Relaxed structures: FePtPdNi

The amount of Al in FePtPdNi was varied, by putting it in place of one Pt atom in cells of 32 and 16 atoms. In each cell the atoms and the lattice relaxed.

FePtPdNi (Pmmm), spin-polarized, relaxed in PBEsol (VASP):
{"group": "Pmmm", "cell": {"a": 3.62, "b": 3.787, "c": 3.807}, "sites": [["Fe", "1a", 0, 0, 0], ["Ni", "1g", 0, 0.5, 0.5], ["Pd", "1d", 0.5, 0, 0.5], ["Pt", "1f", 0.5, 0.5, 0]]}

Al substituting for Pt in FePtPdNi (Pmmm), 12.5% Al, spin-polarized, relaxed in PBEsol (VASP):
{"group": "Fmmm", "cell": {"a": 7.558, "b": 14.564, "c": 15.099}, "sites": [["Al", "4b", 0, 0, 0.5], ["Fe", "16m", 0, 0.1244, 0.1246], ["Fe", "16m", 0, 0.1271, 0.3726], ["Ni", "16k", 0.25, 0.1241, 0.25], ["Ni", "16o", 0.2461, 0.1254, 0.5], ["Pd", "16j", 0.25, 0.25, 0.1248], ["Pd", "16n", 0.2408, 0, 0.3776], ["Pt", "4a", 0, 0, 0], ["Pt", "8c", 0, 0.25, 0.25], ["Pt", "8h", 0, 0.2492, 0.5], ["Pt", "8i", 0, 0, 0.2481]]}

Al substituting for Pt in FePtPdNi (Pmmm), 25% Al, spin-polarized, relaxed in PBEsol (VASP):
{"group": "Immm", "cell": {"a": 7.324, "b": 7.505, "c": 7.523}, "sites": [["Al", "2c", 0, 0, 0.5], ["Fe", "8m", 0.2442, 0.5, 0.2529], ["Ni", "8n", 0.2472, 0.2536, 0], ["Pd", "8l", 0, 0.2411, 0.2557], ["Pt", "2a", 0, 0, 0], ["Pt", "2b", 0, 0.5, 0.5], ["Pt", "2d", 0, 0.5, 0]]}
